Relaxed structures: RhAl3

In RhAl3, one Al atom in 24 was replaced by Si or Ga. All runs used one cell of 32 atoms, in which the atoms and the lattice relaxed.

Si substituting for Al in RhAl3 (Pm-3m), 1 in 24, relaxed in PBEsol (Quantum ESPRESSO):
{"group": "P4/mmm", "cell": {"a": 7.725, "c": 7.596}, "sites": [["Al", "1b", 0, 0, 0.5], ["Al", "1c", 0.5, 0.5, 0], ["Al", "1d", 0.5, 0.5, 0.5], ["Al", "2e", 0, 0.5, 0.5], ["Al", "2f", 0, 0.5, 0], ["Al", "8s", 0, 0.2491, 0.2438], ["Al", "8t", 0.25, 0.5, 0.2541], ["Rh", "4j", 0.2578, 0.2578, 0], ["Rh", "4k", 0.2458, 0.2458, 0.5], ["Si", "1a", 0, 0, 0]]}

Ga substituting for Al in RhAl3 (Pm-3m), 1 in 24, relaxed in PBEsol (Quantum ESPRESSO):
{"group": "P4/mmm", "cell": {"a": 7.695, "c": 7.656}, "sites": [["Al", "1b", 0, 0, 0.5], ["Al", "1c", 0.5, 0.5, 0], ["Al", "1d", 0.5, 0.5, 0.5], ["Al", "2e", 0, 0.5, 0.5], ["Al", "2f", 0, 0.5, 0], ["Al", "8s", 0, 0.2501, 0.2494], ["Al", "8t", 0.2499, 0.5, 0.2505], ["Ga", "1a", 0, 0, 0], ["Rh", "4j", 0.2524, 0.2524, 0], ["Rh", "4k", 0.2499, 0.2499, 0.5]]}
